Relaxed structures: W2ReSSe5

Biaxial strain was applied to W2ReSSe5 in the (001) plane. Positive strain is tensile. Indices refer to the conventional cell of the ordered crystal (Cm). The atoms and the rest of the lattice relaxed, so that the only stress is the imposed one.

W2ReSSe5 (Cm), -3% biaxial strain in the (001) plane, relaxed in r2SCAN+D3(BJ) (VASP):
{"group": "Cm", "cell": {"a": 5.507, "b": 9.475, "c": 6.851, "beta": 105.05}, "sites": [["Re", "2a", 0.3134, 0, 0.9967], ["S", "2a", 0.4217, 0.5, 0.7534], ["Se", "2a", 0.0888, 0, 0.2704], ["Se", "4b", 0.0813, 0.3352, 0.253], ["Se", "4b", 0.4159, 0.1653, 0.7409], ["W", "4b", 0.3415, 0.341, 0.9975]]}

W2ReSSe5 (Cm), -3% biaxial strain in the (001) plane, relaxed in rev-vdW-DF2 (VASP):
{"group": "Cm", "cell": {"a": 5.469, "b": 9.473, "c": 6.895, "beta": 105.11}, "sites": [["Re", "2a", 0.3206, 0, 0.9966], ["S", "2a", 0.4214, 0.5, 0.7548], ["Se", "2a", 0.0903, 0, 0.27], ["Se", "4b", 0.084, 0.3348, 0.258], ["Se", "4b", 0.4122, 0.1655, 0.7357], ["W", "4b", 0.3383, 0.3386, 0.9971]]}

W2ReSSe5 (Cm), -1.5% biaxial strain in the (001) plane, relaxed in r2SCAN+D3(BJ) (VASP):
{"group": "Cm", "cell": {"a": 5.593, "b": 9.621, "c": 6.786, "beta": 105.25}, "sites": [["Re", "2a", 0.3113, 0, 0.9966], ["S", "2a", 0.422, 0.5, 0.7531], ["Se", "2a", 0.0869, 0, 0.2709], ["Se", "4b", 0.0801, 0.3356, 0.2513], ["Se", "4b", 0.4178, 0.165, 0.7423], ["W", "4b", 0.3425, 0.3411, 0.9975]]}

W2ReSSe5 (Cm), -1.5% biaxial strain in the (001) plane, relaxed in rev-vdW-DF2 (VASP):
{"group": "Cm", "cell": {"a": 5.553, "b": 9.619, "c": 6.834, "beta": 105.29}, "sites": [["Re", "2a", 0.3153, 0, 0.9965], ["S", "2a", 0.421, 0.5, 0.752], ["Se", "2a", 0.0897, 0, 0.2727], ["Se", "4b", 0.0822, 0.3351, 0.2555], ["Se", "4b", 0.4143, 0.1654, 0.7381], ["W", "4b", 0.341, 0.3407, 0.9973]]}

W2ReSSe5 (Cm), +1.5% biaxial strain in the (001) plane, relaxed in r2SCAN+D3(BJ) (VASP):
{"group": "Cm", "cell": {"a": 5.763, "b": 9.914, "c": 6.674, "beta": 106.14}, "sites": [["Re", "2a", 0.1895, 0.5, 0.0031], ["S", "2a", 0.0798, 0, 0.2431], ["Se", "2a", 0.416, 0.5, 0.7321], ["Se", "4b", 0.0814, 0.3364, 0.2563], ["Se", "4b", 0.4185, 0.1632, 0.7505], ["W", "4b", 0.157, 0.1617, 0.0026]]}

W2ReSSe5 (Cm), +1.5% biaxial strain in the (001) plane, relaxed in rev-vdW-DF2 (VASP):
{"group": "Cm", "cell": {"a": 5.722, "b": 9.912, "c": 6.701, "beta": 105.92}, "sites": [["Re", "2a", 0.3117, 0, 0.9966], ["S", "2a", 0.4203, 0.5, 0.752], ["Se", "2a", 0.0868, 0, 0.2734], ["Se", "4b", 0.0813, 0.336, 0.2529], ["Se", "4b", 0.4168, 0.1645, 0.7403], ["W", "4b", 0.343, 0.3403, 0.9974]]}

W2ReSSe5 (Cm), +3% biaxial strain in the (001) plane, relaxed in r2SCAN+D3(BJ) (VASP):
{"group": "Cm", "cell": {"a": 5.848, "b": 10.061, "c": 6.627, "beta": 106.65}, "sites": [["Re", "2a", 0.1889, 0.5, 0.0029], ["S", "2a", 0.0802, 0, 0.241], ["Se", "2a", 0.4163, 0.5, 0.7339], ["Se", "4b", 0.0818, 0.3368, 0.2556], ["Se", "4b", 0.4178, 0.1629, 0.7514], ["W", "4b", 0.1572, 0.1627, 0.0027]]}

W2ReSSe5 (Cm), +3% biaxial strain in the (001) plane, relaxed in rev-vdW-DF2 (VASP):
{"group": "Cm", "cell": {"a": 5.807, "b": 10.059, "c": 6.642, "beta": 106.46}, "sites": [["Re", "2a", 0.312, 0, 0.9967], ["S", "2a", 0.4194, 0.5, 0.7542], ["Se", "2a", 0.086, 0, 0.2716], ["Se", "4b", 0.0824, 0.3365, 0.2524], ["Se", "4b", 0.4165, 0.1639, 0.7406], ["W", "4b", 0.3428, 0.3388, 0.9973]]}

W2ReSSe5 (Cm), +3% biaxial strain in the (001) plane, other dimensions held, relaxed in r2SCAN+D3(BJ) (VASP):
{"group": "Cm", "cell": {"a": 5.848, "b": 10.061, "c": 6.739, "beta": 106.08}, "sites": [["Re", "2a", 0.3109, 0, 0.9971], ["S", "2a", 0.4224, 0.5, 0.7635], ["Se", "2a", 0.081, 0, 0.2615], ["Se", "4b", 0.0794, 0.3371, 0.2441], ["Se", "4b", 0.421, 0.1631, 0.749], ["W", "4b", 0.3429, 0.3374, 0.9974]]}

W2ReSSe5 (Cm), +3% biaxial strain in the (001) plane, other dimensions held, relaxed in rev-vdW-DF2 (VASP):
{"group": "Cm", "cell": {"a": 5.807, "b": 10.059, "c": 6.78, "beta": 105.98}, "sites": [["Re", "2a", 0.3118, 0, 0.9968], ["S", "2a", 0.4218, 0.5, 0.7593], ["Se", "2a", 0.0838, 0, 0.2663], ["Se", "4b", 0.08, 0.3364, 0.247], ["Se", "4b", 0.4189, 0.1639, 0.746], ["W", "4b", 0.343, 0.3389, 0.9973]]}
